Computed properties of Sc2BiAlO6 (P-6m2)

Sc2BiAlO6 was built from Sc2GaAlO6 (P-6m2; itself made from InGaO3 by substitution) by replacing Ga by Bi.

How was it computed?
PBEsol: plane-wave DFT (Quantum ESPRESSO), gave the structure
PBE0: hybrid DFT (VASP), at the PBEsol geometry
SevenNet-l3i5: machine-learned potential, relaxed for itself

Computing times, on virtual CPUs of a shared server
Method | k-points | One run
PBEsol (Quantum ESPRESSO) | 9×9×2 | 4.9 min on 2 CPUs
rSCAN (VASP) | 9×9×2 | not given
PBE0 (VASP) | 5×5×1 | not given
SevenNet-l3i5 | n/a | 1 s on 1 CPU
One run is the wall time to compute the 10-atom cell from scratch, at fixed geometry with those k-points, plus any analysis of its bands, orbitals and charges, which differs between methods.

A machine-learned potential finds that this structure, once disturbed, distorts and gains at least 227 meV per atom. The PBE0 k-mesh misses a band edge, which was reached by a step of 0.47 eV along the PBEsol bands. Spin-orbit coupling is left out of the properties listed below, though the crystal holds Bi.

Where are the atoms?
data_Sc2BiAlO6
_symmetry_space_group_name_H-M 'P-6m2'
_symmetry_Int_Tables_number 187
_cell_length_a 3.549
_cell_length_b 3.549
_cell_length_c 11.724
_cell_angle_alpha 90
_cell_angle_beta 90
_cell_angle_gamma 120
loop_
_atom_site_label
_atom_site_fract_x
_atom_site_fract_y
_atom_site_fract_z
O1 0.3333 0.6667 0.1507
O2 0.6667 0.3333 0.2973
O3 0 0 0
O4 0 0 0.5
Al1 0.3333 0.6667 0
Sc1 0 0 0.2188
Bi1 0.6667 0.3333 0.5

What does the calculation predict?
Property | Method and value
Band gap (eV) | PBEsol gives 1.84, PBE0 gives 3.52
Formation energy (eV/atom) | PBEsol gives −2.586, SevenNet-l3i5 gives −2.536
Volume per atom (Å³) | PBEsol gives 12.79, SevenNet-l3i5 gives 13.13
Harmonic-mean electron mass (m_e) | PBEsol gives 0.677
Harmonic-mean hole mass (m_e) | PBEsol gives 0.90

In PBEsol the gap is indirect; the valence edge is mainly O p and Bi s.

What is known of its stability?
At 0 K, SevenNet-l3i5 finds it unstable against strain.